Relaxed structures: InAl2BP4

Films of InAl2BP4 with (11-20) faces were cut to different thicknesses. Each has the bulk's composition, and bare surfaces. Indices refer to the conventional cell of the ordered crystal (P3m1). The in-plane lattice was held at the bulk's, and all atoms relaxed.

The (11-20) surface of InAl2BP4 (P3m1), 3.8 Å film, relaxed in r2SCAN (VASP):
16
Lattice="12.6801 0 0 0 6.5362 0 0 0 14.878" pbc="T T F"
P 1.119 5.279 6.069
P 10.282 0.989 6.232
P 4.304 0.978 6.41
In 12.639 0.715 7.029
Al 3.189 5.626 7.042
B 6.045 0.942 7.194
P 6.946 5.793 7.193
Al 9.24 5.823 7.346
Al 9.24 2.555 7.532
P 6.946 2.525 7.685
B 6.045 4.21 7.684
Al 3.189 2.358 7.836
In 12.639 3.983 7.849
P 4.304 4.246 8.468
P 10.282 4.257 8.646
P 1.119 2.01 8.809

The (11-20) surface of InAl2BP4 (P3m1), 3.8 Å film, relaxed in PBEsol (VASP):
16
Lattice="12.6747 0 0 0 6.5058 0 0 0 14.878" pbc="T T F"
P 1.119 5.253 6.058
P 10.286 0.979 6.203
P 4.311 0.978 6.372
In 12.628 0.705 7.045
Al 3.185 5.61 7.067
B 6.036 0.944 7.189
P 6.935 5.766 7.164
Al 9.24 5.788 7.345
Al 9.24 2.535 7.533
P 6.935 2.513 7.714
B 6.036 4.197 7.689
Al 3.185 2.357 7.811
In 12.628 3.958 7.833
P 4.311 4.231 8.506
P 10.286 4.232 8.675
P 1.119 2 8.82

The (11-20) surface of InAl2BP4 (P3m1), 5.6 Å film, relaxed in r2SCAN (VASP):
24
Lattice="12.6801 0 0 0 6.5362 0 0 0 16.7561" pbc="T T F"
P 1.073 5.209 6.043
P 10.083 1.217 6.238
P 4.401 1.175 6.403
In 12.516 0.759 6.568
P 6.827 5.514 6.687
Al 3.225 5.747 6.71
Al 9.135 5.77 6.883
B 6.11 0.768 7.103
P 1.096 2.047 8.378
Al 3.507 2.145 8.378
P 6.921 2.103 8.378
Al 9.397 2.078 8.378
P 10.26 4.327 8.378
In 0.24 4.413 8.378
P 4.228 4.408 8.378
B 6.221 4.591 8.378
B 6.11 0.768 9.653
Al 9.135 5.77 9.873
Al 3.225 5.747 10.046
P 6.827 5.514 10.07
In 12.516 0.759 10.188
P 4.401 1.175 10.353
P 10.083 1.217 10.518
P 1.073 5.209 10.713

The (11-20) surface of InAl2BP4 (P3m1), 5.6 Å film, relaxed in PBEsol (VASP):
24
Lattice="12.6747 0 0 0 6.5058 0 0 0 16.7561" pbc="T T F"
P 1.075 5.165 6.041
P 10.074 1.233 6.221
P 4.414 1.187 6.39
In 12.489 0.727 6.587
P 6.799 5.494 6.707
Al 3.232 5.724 6.724
Al 9.117 5.758 6.902
B 6.103 0.786 7.151
P 1.088 2.016 8.378
Al 3.497 2.114 8.378
Al 9.404 2.071 8.378
P 6.914 2.178 8.378
P 10.285 4.315 8.378
In 0.263 4.394 8.378
P 4.244 4.367 8.378
B 6.246 4.466 8.378
B 6.103 0.786 9.605
Al 9.117 5.758 9.854
P 6.799 5.494 10.049
Al 3.232 5.724 10.032
In 12.489 0.727 10.169
P 4.414 1.187 10.366
P 10.074 1.233 10.535
P 1.075 5.165 10.715

The (11-20) surface of InAl2BP4 (P3m1), 7.5 Å film, relaxed in r2SCAN (VASP):
32
Lattice="12.6801 0 0 0 6.5362 0 0 0 18.6342" pbc="T T F"
P 1.101 5.247 5.937
P 10.054 1.182 6.16
P 4.394 1.144 6.414
In 12.482 0.737 6.554
Al 3.219 5.736 6.777
P 6.876 5.6 7.002
Al 9.152 5.829 7.063
B 6.07 0.833 7.234
In 0.132 4.375 8.144
Al 9.352 2.109 8.233
P 1.04 2.061 8.295
Al 3.402 2.17 8.261
P 6.891 2.178 8.422
P 10.232 4.304 8.415
P 4.221 4.373 8.402
B 6.229 4.41 8.502
B 6.229 1.142 10.132
P 10.232 1.036 10.219
P 4.221 1.105 10.232
P 6.891 5.446 10.213
P 1.04 5.329 10.339
Al 3.402 5.439 10.373
Al 9.352 5.377 10.401
In 0.132 1.107 10.49
B 6.07 4.101 11.4
P 6.876 2.332 11.632
Al 9.152 2.561 11.571
Al 3.219 2.468 11.857
In 12.482 4.005 12.08
P 4.394 4.413 12.22
P 10.054 4.45 12.475
P 1.101 1.979 12.698

The (11-20) surface of InAl2BP4 (P3m1), 7.5 Å film, relaxed in PBEsol (VASP):
32
Lattice="12.6747 0 0 0 6.5058 0 0 0 18.6342" pbc="T T F"
P 1.092 5.207 5.935
P 10.044 1.187 6.132
P 4.401 1.15 6.388
In 12.453 0.71 6.578
Al 3.204 5.725 6.809
P 6.87 5.589 7.049
Al 9.157 5.826 7.124
B 6.058 0.845 7.259
In 0.144 4.354 8.15
Al 9.344 2.093 8.225
P 1.04 2.037 8.295
Al 3.405 2.148 8.253
P 6.881 2.194 8.431
P 4.232 4.346 8.413
P 10.249 4.272 8.441
B 6.233 4.363 8.524
B 6.233 1.11 10.111
P 10.249 1.019 10.193
P 4.232 1.093 10.221
P 6.881 5.447 10.203
P 1.04 5.29 10.339
Al 9.344 5.346 10.409
Al 3.405 5.401 10.381
In 0.144 1.101 10.485
B 6.058 4.098 11.375
Al 9.157 2.573 11.511
P 6.87 2.336 11.585
Al 3.204 2.472 11.826
In 12.453 3.963 12.056
P 4.401 4.403 12.246
P 10.044 4.44 12.502
P 1.092 1.955 12.699

The (11-20) surface of InAl2BP4 (P3m1), 9.4 Å film, relaxed in r2SCAN (VASP):
40
Lattice="12.6801 0 0 0 6.5362 0 0 0 20.5122" pbc="T T F"
P 1.126 5.256 5.882
P 10.025 1.195 6.175
P 4.439 1.17 6.443
In 12.468 0.731 6.461
Al 3.243 5.754 6.735
Al 9.141 5.825 7.04
P 6.872 5.599 7.082
B 6.062 0.828 7.338
In 0.144 4.376 8.09
P 1.05 2.066 8.173
Al 9.314 2.109 8.27
Al 3.417 2.179 8.288
P 10.247 4.279 8.327
P 4.216 4.381 8.376
P 6.877 2.196 8.551
B 6.217 4.408 8.58
P 4.233 1.143 10.256
P 10.101 1.05 10.256
In 12.656 1.118 10.256
B 6.246 1.166 10.256
P 6.858 5.333 10.256
Al 9.318 5.342 10.256
P 0.998 5.373 10.256
Al 3.337 5.49 10.256
B 6.217 4.408 11.932
P 6.877 2.196 11.962
P 4.216 4.381 12.137
Al 9.314 2.109 12.242
Al 3.417 2.179 12.224
P 10.247 4.279 12.185
P 1.05 2.066 12.339
In 0.144 4.376 12.422
B 6.062 0.828 13.174
P 6.872 5.599 13.431
Al 9.141 5.825 13.472
Al 3.243 5.754 13.777
In 12.468 0.731 14.052
P 4.439 1.17 14.069
P 10.025 1.195 14.337
P 1.126 5.256 14.63

The (11-20) surface of InAl2BP4 (P3m1), 9.4 Å film, relaxed in PBEsol (VASP):
40
Lattice="12.6747 0 0 0 6.5058 0 0 0 20.5122" pbc="T T F"
P 1.117 5.215 5.881
P 10.018 1.209 6.156
P 4.446 1.181 6.423
In 12.442 0.703 6.489
Al 3.228 5.745 6.761
P 6.865 5.59 7.124
Al 9.145 5.823 7.087
B 6.046 0.84 7.367
In 0.157 4.347 8.094
P 1.052 2.036 8.178
Al 9.302 2.096 8.268
Al 3.424 2.156 8.291
P 10.264 4.252 8.338
P 4.226 4.357 8.377
P 6.864 2.207 8.568
B 6.218 4.372 8.596
P 10.096 1.047 10.256
P 4.252 1.129 10.256
B 6.26 1.122 10.256
In 12.642 1.11 10.256
P 0.994 5.341 10.256
P 6.842 5.332 10.256
Al 9.307 5.313 10.256
Al 3.335 5.46 10.256
P 6.864 2.207 11.945
B 6.218 4.372 11.916
P 4.226 4.357 12.135
Al 9.302 2.096 12.244
Al 3.424 2.156 12.221
P 10.264 4.252 12.174
P 1.052 2.036 12.334
In 0.157 4.347 12.418
B 6.046 0.84 13.145
P 6.865 5.59 13.389
Al 9.145 5.823 13.425
Al 3.228 5.745 13.752
In 12.442 0.703 14.023
P 4.446 1.181 14.089
P 10.018 1.209 14.356
P 1.117 5.215 14.632
